Relaxed structures: Pb3Si5

In Pb3Si5, one Si atom in 20 (site 2 of 5) was replaced by B or P. All runs used one cell of 32 atoms, in which the atoms and the lattice relaxed.

Pb3Si5 (Pmm2), relaxed in r2SCAN:
{"group": "Pmm2", "cell": {"a": 4.031, "b": 4.242, "c": 12.562}, "sites": [["Pb", "1a", 0, 0, 0.2718], ["Pb", "1c", 0.5, 0, 0.0956], ["Pb", "1c", 0.5, 0, 0.6314], ["Si", "1a", 0, 0, 0.7668], ["Si", "1b", 0, 0.5, 0.4009], ["Si", "1b", 0, 0.5, 0.8638], ["Si", "1d", 0.5, 0.5, 0.5026], ["Si", "1d", 0.5, 0.5, 0.9671]]}

B substituting for Si (site 2 of 5) in Pb3Si5 (Pmm2), 1 in 20, relaxed in r2SCAN:
{"group": "Fmm2", "cell": {"a": 8.435, "b": 15.882, "c": 24.938}, "sites": [["B", "4a", 0, 0, 0.4555], ["Pb", "8b", 0.25, 0.25, 0.3827], ["Pb", "8d", 0.2263, 0, 0.3969], ["Pb", "16e", 0.2449, 0.1251, 0.5635], ["Pb", "16e", 0.2499, 0.1139, 0.2993], ["Si", "4a", 0, 0, 0.1811], ["Si", "4a", 0, 0, 0.6803], ["Si", "4a", 0, 0, 0.9511], ["Si", "8b", 0.25, 0.25, 0.1329], ["Si", "8c", 0, 0.1129, 0.4956], ["Si", "8c", 0, 0.1233, 0.7342], ["Si", "8c", 0, 0.1237, 0.2346], ["Si", "8c", 0, 0.1288, 0.0008], ["Si", "8c", 0, 0.2447, 0.4482], ["Si", "8c", 0, 0.2493, 0.1826], ["Si", "8d", 0.2488, 0, 0.1319]]}

B substituting for Si (site 2 of 5) in Pb3Si5 (Pmm2), 1 in 20, relaxed in PBEsol:
{"group": "Fmm2", "cell": {"a": 8.412, "b": 15.719, "c": 24.951}, "sites": [["B", "4a", 0, 0, 0.4566], ["Pb", "8b", 0.25, 0.25, 0.3809], ["Pb", "8d", 0.2266, 0, 0.3993], ["Pb", "16e", 0.2438, 0.1262, 0.5635], ["Pb", "16e", 0.25, 0.1093, 0.2985], ["Si", "4a", 0, 0, 0.1801], ["Si", "4a", 0, 0, 0.6794], ["Si", "4a", 0, 0, 0.9533], ["Si", "8b", 0.25, 0.25, 0.1345], ["Si", "8c", 0, 0.1136, 0.4953], ["Si", "8c", 0, 0.1228, 0.7338], ["Si", "8c", 0, 0.1229, 0.2344], ["Si", "8c", 0, 0.1304, 0.0013], ["Si", "8c", 0, 0.2447, 0.4471], ["Si", "8c", 0, 0.2492, 0.1831], ["Si", "8d", 0.2491, 0, 0.1318]]}

P substituting for Si (site 2 of 5) in Pb3Si5 (Pmm2), 1 in 20, relaxed in r2SCAN:
{"group": "Fmm2", "cell": {"a": 8.412, "b": 15.717, "c": 26.199}, "sites": [["P", "4a", 0, 0, 0.0329], ["Pb", "8b", 0.25, 0.25, 0.121], ["Pb", "8d", 0.2409, 0, 0.1028], ["Pb", "16e", 0.2453, 0.128, 0.4332], ["Pb", "16e", 0.2487, 0.1012, 0.7084], ["Si", "4a", 0, 0, 0.3207], ["Si", "4a", 0, 0, 0.5408], ["Si", "4a", 0, 0, 0.8216], ["Si", "8b", 0.25, 0.25, 0.3651], ["Si", "8c", 0, 0.1244, 0.269], ["Si", "8c", 0, 0.125, 0.77], ["Si", "8c", 0, 0.1283, 0.9934], ["Si", "8c", 0, 0.1313, 0.4981], ["Si", "8c", 0, 0.2454, 0.0517], ["Si", "8c", 0, 0.2497, 0.3186], ["Si", "8d", 0.2481, 0, 0.369]]}

P substituting for Si (site 2 of 5) in Pb3Si5 (Pmm2), 1 in 20, relaxed in PBEsol:
{"group": "Fmm2", "cell": {"a": 8.453, "b": 15.204, "c": 26.56}, "sites": [["P", "4a", 0, 0, 0.0335], ["Pb", "8b", 0.25, 0.25, 0.119], ["Pb", "8d", 0.2368, 0, 0.1029], ["Pb", "16e", 0.2435, 0.1278, 0.4354], ["Pb", "16e", 0.2485, 0.1037, 0.7085], ["Si", "4a", 0, 0, 0.3198], ["Si", "4a", 0, 0, 0.5442], ["Si", "4a", 0, 0, 0.8209], ["Si", "8b", 0.25, 0.25, 0.3631], ["Si", "8c", 0, 0.1251, 0.2682], ["Si", "8c", 0, 0.1254, 0.7694], ["Si", "8c", 0, 0.1292, 0.9932], ["Si", "8c", 0, 0.1312, 0.4996], ["Si", "8c", 0, 0.2443, 0.0525], ["Si", "8c", 0, 0.2496, 0.3193], ["Si", "8d", 0.2481, 0, 0.3657]]}
